Relaxed structures: V2GaC

In V2GaC, one C atom in 8 was replaced by F or Br. All runs used one cell of 32 atoms, in which the atoms and the lattice relaxed.

V2GaC (P63/mmc), relaxed in r2SCAN+D3(BJ):
{"group": "P6_3/mmc", "cell": {"a": 2.9, "c": 12.726}, "sites": [["C", "2a", 0, 0, 0], ["Ga", "2c", "1/3", "2/3", 0.25], ["V", "4f", "1/3", "2/3", 0.5864]]}

F substituting for C in V2GaC (P63/mmc), 1 in 8, relaxed in r2SCAN:
{"group": "P-3m1", "cell": {"a": 5.783, "c": 13.096}, "sites": [["C", "1b", 0, 0, 0.5], ["C", "3e", 0, 0.5, 0], ["C", "3f", 0, 0.5, 0.5], ["F", "1a", 0, 0, 0], ["Ga", "2d", "1/3", "2/3", 0.7412], ["Ga", "6i", 0.1677, 0.3355, 0.2523], ["V", "2d", "1/3", "2/3", 0.0842], ["V", "2d", "1/3", "2/3", 0.4152], ["V", "6i", 0.1663, 0.3325, 0.5846], ["V", "6i", 0.1821, 0.3642, 0.9033]]}

F substituting for C in V2GaC (P63/mmc), 1 in 8, relaxed in PBEsol:
{"group": "P-3m1", "cell": {"a": 5.765, "c": 12.95}, "sites": [["C", "1b", 0, 0, 0.5], ["C", "3e", 0, 0.5, 0], ["C", "3f", 0, 0.5, 0.5], ["F", "1a", 0, 0, 0], ["Ga", "2d", "1/3", "2/3", 0.7432], ["Ga", "6i", 0.1674, 0.3348, 0.2517], ["V", "2d", "1/3", "2/3", 0.0853], ["V", "2d", "1/3", "2/3", 0.4151], ["V", "6i", 0.1664, 0.3327, 0.585], ["V", "6i", 0.1794, 0.3589, 0.9057]]}

F substituting for C in V2GaC (P63/mmc), 1 in 8, relaxed in HSE06:
{"group": "P-3m1", "cell": {"a": 5.767, "c": 13.112}, "sites": [["C", "1b", 0, 0, 0.5], ["C", "3e", 0, 0.5, 0], ["C", "3f", 0, 0.5, 0.5], ["F", "1a", 0, 0, 0], ["Ga", "2d", "1/3", "2/3", 0.7387], ["Ga", "6i", 0.168, 0.336, 0.253], ["V", "2d", "1/3", "2/3", 0.081], ["V", "2d", "1/3", "2/3", 0.4161], ["V", "6i", 0.1661, 0.3322, 0.5829], ["V", "6i", 0.1882, 0.3764, 0.9034]]}

Br substituting for C in V2GaC (P63/mmc), 1 in 8, relaxed in r2SCAN:
{"group": "P-3m1", "cell": {"a": 5.916, "c": 13.098}, "sites": [["Br", "1a", 0, 0, 0], ["C", "1b", 0, 0, 0.5], ["C", "3e", 0, 0.5, 0], ["C", "3f", 0, 0.5, 0.5], ["Ga", "2d", "1/3", "2/3", 0.7342], ["Ga", "6i", 0.1708, 0.3416, 0.2543], ["V", "2d", "1/3", "2/3", 0.0825], ["V", "2d", "1/3", "2/3", 0.4178], ["V", "6i", 0.1655, 0.331, 0.5829], ["V", "6i", 0.1952, 0.3904, 0.8987]]}

Br substituting for C in V2GaC (P63/mmc), 1 in 8, relaxed in PBEsol:
{"group": "P-3m1", "cell": {"a": 5.896, "c": 12.893}, "sites": [["Br", "1a", 0, 0, 0], ["C", "1b", 0, 0, 0.5], ["C", "3e", 0, 0.5, 0], ["C", "3f", 0, 0.5, 0.5], ["Ga", "2d", "1/3", "2/3", 0.7377], ["Ga", "6i", 0.1696, 0.3392, 0.2534], ["V", "2d", "1/3", "2/3", 0.0842], ["V", "2d", "1/3", "2/3", 0.4172], ["V", "6i", 0.1657, 0.3315, 0.5834], ["V", "6i", 0.1893, 0.3787, 0.9025]]}

Br substituting for C in V2GaC (P63/mmc), 1 in 8, relaxed in r2SCAN+D3(BJ):
{"group": "P-3m1", "cell": {"a": 5.878, "c": 13.032}, "sites": [["Br", "1a", 0, 0, 0], ["C", "1b", 0, 0, 0.5], ["C", "3e", 0, 0.5, 0], ["C", "3f", 0, 0.5, 0.5], ["Ga", "2d", "1/3", "2/3", 0.7345], ["Ga", "6i", 0.1706, 0.3412, 0.2543], ["V", "2d", "1/3", "2/3", 0.0832], ["V", "2d", "1/3", "2/3", 0.4172], ["V", "6i", 0.1655, 0.331, 0.5834], ["V", "6i", 0.194, 0.388, 0.8983]]}

Br substituting for C in V2GaC (P63/mmc), 1 in 8, relaxed in HSE06:
{"group": "P-3m1", "cell": {"a": 5.882, "c": 13.131}, "sites": [["Br", "1a", 0, 0, 0], ["C", "1b", 0, 0, 0.5], ["C", "3e", 0, 0.5, 0], ["C", "3f", 0, 0.5, 0.5], ["Ga", "2d", "1/3", "2/3", 0.733], ["Ga", "6i", 0.171, 0.342, 0.255], ["V", "2d", "1/3", "2/3", 0.0797], ["V", "2d", "1/3", "2/3", 0.419], ["V", "6i", 0.1653, 0.3305, 0.5816], ["V", "6i", 0.1981, 0.3962, 0.8989]]}
